Relaxed structures: Ti3MoPt

Films of Ti3MoPt were cut with (001), (010) or (110) faces. Each has the bulk's composition, and bare surfaces. Indices refer to the conventional cell of the ordered crystal (Cmcm). On the tetragonal axes of the simpler crystal in which Mo and Pt aren't told apart, (001) is of the type {110}, (010) is of the type {001} and (110) is of the type {112}. The in-plane lattice was held at the bulk's, and all atoms relaxed.

Ti3MoPt (Cmcm), relaxed in PBEsol:
{"group": "Cmcm", "cell": {"a": 4.393, "b": 15.74, "c": 4.395}, "sites": [["Mo", "4c", 0, 0.1508, 0.75], ["Pt", "4c", 0, 0.3505, 0.75], ["Ti", "4c", 0, 0.0538, 0.25], ["Ti", "4c", 0, 0.2497, 0.25], ["Ti", "4c", 0, 0.4455, 0.25]]}

The (001) surface of Ti3MoPt (Cmcm), 8.8 Å film, relaxed in r2SCAN:
20
Lattice="4.4279 0 0 -2.214 7.9486 0 0 0 19.5917" pbc="T T F"
Ti 0 0.931 6.545
Ti 0 3.941 6.521
Ti 0 6.96 6.511
Pt 2.214 2.367 6.581
Mo 2.214 5.55 6.578
Ti 2.214 0.847 8.649
Mo 0 2.401 8.677
Ti 2.214 4.007 8.659
Pt 0 5.571 8.719
Ti 2.214 7.092 8.677
Ti 0 0.857 10.915
Pt 2.214 2.377 10.873
Ti 0 3.942 10.933
Mo 2.214 5.548 10.914
Ti 0 7.101 10.943
Mo 0 2.398 13.014
Pt 0 5.582 13.011
Ti 2.214 7.018 13.046
Ti 2.214 0.988 13.081
Ti 2.214 4.008 13.071

The (001) surface of Ti3MoPt (Cmcm), 8.8 Å film, relaxed in PBEsol:
20
Lattice="4.3934 0 0 -2.1967 7.8702 0 0 0 19.5917" pbc="T T F"
Ti 0 3.908 6.546
Ti 0 6.906 6.524
Ti 0 0.91 6.563
Pt 2.197 2.34 6.595
Mo 2.197 5.499 6.607
Ti 2.197 0.828 8.656
Mo 0 2.371 8.682
Ti 2.197 3.966 8.668
Pt 0 5.523 8.73
Ti 2.197 7.029 8.688
Ti 0 0.841 10.904
Pt 2.197 2.347 10.862
Ti 0 3.904 10.923
Mo 2.197 5.499 10.91
Ti 0 7.042 10.936
Mo 0 2.371 12.985
Ti 2.197 3.962 13.046
Pt 0 5.53 12.997
Ti 2.197 6.96 13.029
Ti 2.197 0.964 13.067

The (010) surface of Ti3MoPt (Cmcm), 7.9 Å film, relaxed in r2SCAN:
10
Lattice="4.4278 0 0 0 4.4278 0 0 0 19.1758" pbc="T T F"
Ti 3.321 0 6.578
Ti 1.107 2.214 6.578
Mo 1.107 0 7.983
Pt 3.321 2.214 7.96
Ti 3.321 0 9.588
Ti 1.107 2.214 9.588
Pt 1.107 0 11.216
Mo 3.321 2.214 11.193
Ti 3.321 0 12.598
Ti 1.107 2.214 12.598

The (010) surface of Ti3MoPt (Cmcm), 7.9 Å film, relaxed in PBEsol:
10
Lattice="4.3945 0 0 0 4.3934 0 0 0 19.1758" pbc="T T F"
Ti 3.296 0 6.583
Ti 1.099 2.197 6.583
Mo 1.099 0 7.991
Pt 3.296 2.197 7.984
Ti 3.296 0 9.588
Ti 1.099 2.197 9.588
Pt 1.099 0 11.192
Mo 3.296 2.197 11.185
Ti 3.296 0 12.593
Ti 1.099 2.197 12.593

The (110) surface of Ti3MoPt (Cmcm), 8.5 Å film, relaxed in r2SCAN:
20
Lattice="4.4277 0 0 0 8.2512 0 0 0 21.0022" pbc="T T F"
Ti 1.107 0.43 6.585
Pt 3.321 1.785 7.037
Ti 1.107 3.307 7.343
Mo 3.321 4.857 7.797
Ti 1.107 6.186 8.212
Ti 3.321 7.862 8.475
Mo 1.107 1.126 8.98
Ti 3.321 2.668 9.435
Pt 1.107 4.17 9.909
Ti 3.321 5.64 10.251
Ti 1.107 7.284 10.751
Pt 3.321 0.503 11.093
Ti 1.107 2.005 11.567
Mo 3.321 3.547 12.022
Ti 1.107 5.062 12.527
Ti 3.321 6.738 12.79
Mo 1.107 8.067 13.205
Ti 3.321 1.366 13.659
Pt 1.107 2.888 13.966
Ti 3.321 4.243 14.417

The (110) surface of Ti3MoPt (Cmcm), 8.5 Å film, relaxed in PBEsol:
20
Lattice="4.3945 0 0 0 8.171 0 0 0 21.0022" pbc="T T F"
Ti 1.099 0.415 6.615
Pt 3.296 1.764 7.054
Ti 1.099 3.279 7.376
Mo 3.296 4.793 7.833
Ti 1.099 6.134 8.219
Ti 3.296 7.775 8.485
Mo 1.099 1.11 8.992
Ti 3.296 2.642 9.447
Pt 1.099 4.138 9.925
Ti 3.296 5.591 10.265
Ti 1.099 7.208 10.737
Pt 3.296 0.49 11.077
Ti 1.099 1.985 11.555
Mo 3.296 3.518 12.01
Ti 1.099 5.023 12.517
Ti 3.296 6.664 12.783
Mo 1.099 8.006 13.17
Ti 3.296 1.349 13.627
Pt 1.099 2.863 13.948
Ti 3.296 4.213 14.387
